Computed properties of CuSbTe (C2/c)

CuSbTe was modelled from AuSbTe (C2/c) by replacing Au by Cu.

The geometry is from r2SCAN (our DFT code, 500 eV cutoff) under symmetry constraints. Single-point runs followed with the hybrid HSE06 (VASP). Values from PBEsol (our DFT code) follow a separate relaxation.

Computing times, on virtual CPUs of a shared AMD EPYC server
Method | k-points | One run
r2SCAN (our DFT code) | 7×7×2 | 94 s on 1 CPU
PBEsol (our DFT code) | 7×7×2 | 47 s on 1 CPU
B3PW91 (VASP) | 4×4×1 | not given
HSE06 (VASP) | 4×4×1 | not given
One run is the wall time to compute the 12-atom cell from scratch, at fixed geometry with those k-points, plus any analysis of its bands, orbitals and charges, which differs between methods.

Spin-orbit coupling is left out of the properties listed below, though the crystal holds Sb and Te.

The crystal is monoclinic (C2/c). Its primitive cell in POSCAR format:
CuSbTe
1.0
5.855 -2.2246 -0.1304
5.855 2.2246 -0.1304
-3.4896 0 11.8815
Sb Te Cu
4 4 4
Direct
0.8153 0.2316 0.4154
0.1847 0.7684 0.5846
0.7684 0.1847 0.0846
0.2316 0.8153 0.9154
0.0661 0.3311 0.85
0.9339 0.6689 0.15
0.6689 0.9339 0.65
0.3311 0.0661 0.35
0.9138 0.36 0.6336
0.0862 0.64 0.3664
0.64 0.0862 0.8664
0.36 0.9138 0.1336

Cu has 3 Sb at 2.62 to 3.10 and 3 Te at 2.59 to 3.23 Å.

Property | Method and value
Band gap (eV) | r2SCAN gives 0.09, HSE06 gives 0.21, PBEsol gives 0.00
Formation energy (eV/atom) | r2SCAN gives −0.019, PBEsol gives −0.009
Volume per atom (Å³) | r2SCAN gives 25.62, PBEsol gives 23.18
Bulk modulus (GPa) | PBEsol gives 42
Shear modulus (GPa) | PBEsol gives 21
Debye temperature from elasticity (K) | PBEsol gives 194

At 0 K, r2SCAN finds no imaginary vibration at the zone centre.